Computed properties of SrMgGa2 (Fm-3m)

This crystal was modelled from SrMgIn2 (Fm-3m) by replacing In by Ga.

Structure relaxed by r2SCAN in the program VASP. Relaxed separately: PBEsol (VASP), the machine-learned potential MACE-MPA-0 and mBEEF (VASP).

Computing times, on virtual CPUs of a shared Intel Xeon server
Method | k-points | One run
r2SCAN (VASP) | 7×7×7 | not given
r2SCAN (GPAW) | 7×7×7 | 47 s on 2 CPUs
PBEsol (VASP) | 7×7×7 | not given
TPSS (VASP) | 7×7×7 | not given
mBEEF (VASP) | 7×7×7 | not given
HSE06 (VASP) | 3×3×3 | not given
sX-LDA (VASP) | 3×3×3 | not given
MACE-MPA-0 | n/a | under 1 s on 1 CPU
One run is the wall time to compute the 4-atom cell from scratch, at fixed geometry with those k-points, plus any analysis of its bands, orbitals and charges, which differs between methods. Semilocal runs correct the energies, forces and stresses of HSE06 (VASP) and sX-LDA (VASP) for a coarse k-mesh, and a single run's time leaves them out.

mBEEF is a meta-GGA that was fitted to molecules, solids and adsorption together.

{"space_group": "Fm-3m (No. 225)", "abc_angstrom": [7.215, 7.215, 7.215], "angles": [90, 90, 90], "sites": [["Mg", "4b", 0, 0, 0.5], ["Sr", "4a", 0, 0, 0], ["Ga", "8c", 0.25, 0.25, 0.25]]}

At 0 K, PBEsol finds it unstable, with imaginary vibration in a supercell of 16 atoms (down to 31i cm⁻¹), though LDA in the program GPAW finds no imaginary vibration at the zone centre.

Property | Method and value
Formation energy (eV/atom) | r2SCAN gives −0.272, PBEsol gives −0.284, MACE-MPA-0 gives −0.266, mBEEF gives −0.232
Volume per atom (Å³) | r2SCAN gives 23.47, PBEsol gives 22.81, MACE-MPA-0 gives 23.64, mBEEF gives 24.43
Bulk modulus (GPa) | PBEsol gives 41, MACE-MPA-0 gives 33
Shear modulus (GPa) | PBEsol gives 13, MACE-MPA-0 gives 9
Debye temperature from elasticity (K) | PBEsol gives 198, MACE-MPA-0 gives 164
Highest TO phonon at Γ (cm⁻¹) | PBEsol gives 171, MACE-MPA-0 gives 159

It has no band gap in r2SCAN. It has none in HSE06 or sX-LDA either.